Relaxed structures: K2SnBr4

Films of K2SnBr4 were cut with (001), (100) or (110) faces. Each has the bulk's composition, and bare surfaces. Indices refer to the conventional cell of the ordered crystal (C2/m). The in-plane lattice was held at the bulk's, and all atoms relaxed.

K2SnBr4 (C2/m), relaxed in r2SCAN+D3(BJ)-ATM:
{"group": "C2/m", "cell": {"a": 13.81, "b": 4.357, "c": 9.055, "beta": 119.02}, "sites": [["Br", "4i", 0.0625, 0, 0.3596], ["Br", "4i", 0.1658, 0.5, 0.069], ["K", "4i", 0.1467, 0.5, 0.678], ["Sn", "2a", 0, 0, 0]]}

The (001) surface of K2SnBr4 (C2/m), 15.7 Å film, relaxed in HSE06:
14
Lattice="4.3595 0 0 -2.1797 7.4361 0 0 0 26.4205" pbc="T T F"
Br 0 3.557 6.543
K 2.18 1.318 7.06
Br 2.18 6.723 8.535
Sn 0 4.682 9.202
Br 2.18 2.738 10.013
K 0 0.826 11.762
Br 0 5.665 12.007
Br 2.18 0.98 14.413
K 2.18 5.818 14.658
Br 0 3.906 16.408
Sn 2.18 1.962 17.219
Br 2.18 7.358 17.886
K 0 5.327 19.36
Br 2.18 3.087 19.878

The (001) surface of K2SnBr4 (C2/m), 15.7 Å film, relaxed in PBEsol:
14
Lattice="4.2899 0 0 -2.145 7.1346 0 0 0 26.4205" pbc="T T F"
Br 0 3.511 6.536
K 2.145 1.282 7.03
Br 2.145 6.545 8.632
Sn 0 4.519 9.231
Br 2.145 2.581 9.982
K 0 0.83 11.794
Br 0 5.39 12.04
Br 2.145 0.986 14.381
K 2.145 5.545 14.627
Br 0 3.794 16.438
Sn 2.145 1.856 17.19
Br 2.145 6.965 17.789
K 0 5.094 19.39
Br 2.145 2.864 19.884

The (001) surface of K2SnBr4 (C2/m), 15.7 Å film, relaxed in r2SCAN:
14
Lattice="4.3436 0 0 -2.1718 7.2039 0 0 0 26.4205" pbc="T T F"
Br 0 3.514 6.491
K 2.172 1.25 6.968
Br 2.172 6.573 8.577
Sn 0 4.529 9.201
Br 2.172 2.573 9.952
K 0 0.822 11.781
Br 0 5.407 12.04
Br 2.172 1.03 14.381
K 2.172 5.615 14.639
Br 0 3.864 16.469
Sn 2.172 1.908 17.22
Br 2.172 7.068 17.843
K 0 5.187 19.453
Br 2.172 2.923 19.93

The (110) surface of K2SnBr4 (C2/m), 8.1 Å film, relaxed in HSE06:
14
Lattice="7.7488 0.0322 0 -3.2282 7.971 0 0 0 19.9448" pbc="T T F"
Br -1.225 5.827 6.354
Br 6.773 0.734 6.581
K 1.885 6.083 7.504
Sn 1.34 0.066 7.857
K 5.588 3.35 8.292
Br 2.292 3.153 8.515
Br 4.524 6.482 9.673
Br 0.614 7.489 10.272
Br 6.074 2.847 11.429
K 2.778 2.649 11.653
Sn -0.723 5.902 12.088
K 3.253 7.888 12.441
Br 1.593 5.265 13.363
Br 1.843 0.141 13.591

The (110) surface of K2SnBr4 (C2/m), 8.1 Å film, relaxed in PBEsol:
14
Lattice="7.4501 0.0001 0 -3.1374 7.948 0 0 0 19.9448" pbc="T T F"
Br -1.221 5.817 6.4
Br 6.473 0.74 6.672
K 1.834 6.018 7.491
Sn 1.331 0.076 7.96
K 5.422 3.328 8.326
Br 2.108 3.086 8.514
Br 4.291 6.374 9.748
Br 0.59 7.512 10.197
Br 5.91 2.851 11.431
K 2.596 2.609 11.618
Sn -0.763 5.862 11.985
K 3.047 7.868 12.454
Br 1.546 5.198 13.273
Br 1.79 0.121 13.545

The (110) surface of K2SnBr4 (C2/m), 8.1 Å film, relaxed in r2SCAN:
14
Lattice="7.5241 0.0254 0 -3.1416 7.9936 0 0 0 19.9448" pbc="T T F"
Br -1.291 5.82 6.289
Br 6.534 0.786 6.594
K 1.813 6.106 7.462
Sn 1.326 0.07 7.815
K 5.471 3.4 8.323
Br 2.099 3.187 8.536
Br 4.372 6.523 9.645
Br 0.605 7.477 10.3
Br 6.019 2.82 11.409
K 2.648 2.607 11.622
Sn -0.732 5.912 12.13
K 3.164 7.895 12.483
Br 1.585 5.221 13.351
Br 1.885 0.161 13.656

The (110) surface of K2SnBr4 (C2/m), 8.1 Å film, relaxed in r2SCAN+D3(BJ)-ATM:
14
Lattice="7.2565 0.001 0 -3.0553 8.0224 0 0 0 19.9448" pbc="T T F"
Br -1.378 5.799 6.244
Br 6.258 0.799 6.597
K 1.753 6.075 7.381
Sn 1.322 0.064 7.771
K 5.358 3.404 8.361
Br 1.905 3.178 8.522
Br 4.187 6.581 9.636
Br 0.569 7.436 10.309
Br 5.906 2.817 11.423
K 2.452 2.59 11.583
Sn -0.768 5.929 12.174
K 3.003 7.941 12.563
Br 1.553 5.196 13.347
Br 1.932 0.194 13.701
